Crystal record: TaV4CN4 (P3m1)

TaV4CN4 was built from TaNb4CN4 (P3m1; itself made from NbN by substitution) by replacing Nb by V.

How was it computed?
Structure relaxed by PBE in the program VASP. Relaxed separately: the machine-learned potential MACE-MPA-0.

Computing times, on virtual CPUs of a shared server
Method | k-points | One run
PBE (VASP) | 12×12×2 | 98 s on 4 CPUs
MACE-MPA-0 | n/a | under 1 s on 1 CPU
One run is the wall time to compute the 10-atom cell from scratch, at fixed geometry with those k-points, plus any analysis of its bands, orbitals and charges, which differs between methods.

The density of states is a broadened average over interpolated bands, and can be 20% or more from the value at the Fermi level itself. The formation energy's elemental references include diamond-cubic C.

Where are the atoms?
{"space_group": "P3m1 (No. 156)", "abc_angstrom": [2.817, 2.817, 13.498], "angles": [90, 90, 120], "sites": [["C", "1a", 0, 0, 0.2046], ["N", "1a", 0, 0, 0.0072], ["N", "1a", 0, 0, 0.7899], ["N", "1a", 0, 0, 0.5961], ["N", "1a", 0, 0, 0.4026], ["V", "1b", 0.3333, 0.6667, 0.6927], ["V", "1b", 0.3333, 0.6667, 0.4978], ["V", "1b", 0.3333, 0.6667, 0.302], ["V", "1b", 0.3333, 0.6667, 0.1074], ["Ta", "1b", 0.3333, 0.6667, 0.8997]]}

What does the calculation predict?
Property | Method and value
Formation energy (eV/atom) | PBE gives −0.943, MACE-MPA-0 gives −0.794
Volume per atom (Å³) | PBE gives 9.27, MACE-MPA-0 gives 9.38
Bulk modulus (GPa) | MACE-MPA-0 gives 283
Density of states at E_F (states/eV per atom) | PBE gives 0.43

It has no band gap in PBE, and the states at the Fermi level are mainly V d.

What is known of its stability?
At 0 K, MACE-MPA-0 finds no imaginary vibration in a supercell of 40 atoms.